Relaxed structures: Pd3TeSSe4

In Pd3TeSSe4, every Te atom was replaced by Zr, Sn or W. Each began in the structure of Pd3TeSSe4, and the atoms and the lattice relaxed within its symmetry.

Pd3TeSSe4 (P3m1), relaxed in r2SCAN+rVV10 (VASP):
{"group": "P3m1", "cell": {"a": 3.78, "c": 14.666}, "sites": [["Pd", "1c", "2/3", "1/3", 0.3279], ["Pd", "1c", "2/3", "1/3", 0.6813], ["Pd", "1c", "2/3", "1/3", 0.9972], ["S", "1a", 0, 0, 0.7615], ["Se", "1a", 0, 0, 0.0844], ["Se", "1a", 0, 0, 0.416], ["Se", "1b", "1/3", "2/3", 0.2398], ["Se", "1b", "1/3", "2/3", 0.9103], ["Te", "1b", "1/3", "2/3", 0.5815]]}

Pd3ZrSSe4 (P3m1), relaxed in rev-vdW-DF2 (VASP):
{"group": "P3m1", "cell": {"a": 3.777, "c": 14.102}, "sites": [["Pd", "1c", "2/3", "1/3", 0.3188], ["Pd", "1c", "2/3", "1/3", 0.7598], ["Pd", "1c", "2/3", "1/3", 0.9869], ["S", "1a", 0, 0, 0.683], ["Se", "1a", 0, 0, 0.0791], ["Se", "1a", 0, 0, 0.459], ["Se", "1b", "1/3", "2/3", 0.2349], ["Se", "1b", "1/3", "2/3", 0.8913], ["Zr", "1b", "1/3", "2/3", 0.5871]]}

Pd3SnSSe4 (P3m1), relaxed in rev-vdW-DF2 (VASP):
{"group": "P3m1", "cell": {"a": 3.782, "c": 14.451}, "sites": [["Pd", "1c", "2/3", "1/3", 0.3293], ["Pd", "1c", "2/3", "1/3", 0.684], ["Pd", "1c", "2/3", "1/3", 0.997], ["S", "1a", 0, 0, 0.7574], ["Se", "1a", 0, 0, 0.0859], ["Se", "1a", 0, 0, 0.4256], ["Se", "1b", "1/3", "2/3", 0.2403], ["Se", "1b", "1/3", "2/3", 0.9068], ["Sn", "1b", "1/3", "2/3", 0.5737]]}

Pd3WSSe4 (P3m1), unstable to distortion according to a learned potential, relaxed in rev-vdW-DF2 (VASP):
{"group": "P3m1", "cell": {"a": 3.835, "c": 14.065}, "sites": [["Pd", "1c", "2/3", "1/3", 0.3199], ["Pd", "1c", "2/3", "1/3", 0.6629], ["Pd", "1c", "2/3", "1/3", 0.9924], ["S", "1a", 0, 0, 0.734], ["Se", "1a", 0, 0, 0.0825], ["Se", "1a", 0, 0, 0.4738], ["Se", "1b", "1/3", "2/3", 0.2422], ["Se", "1b", "1/3", "2/3", 0.9037], ["W", "1b", "1/3", "2/3", 0.5887]]}
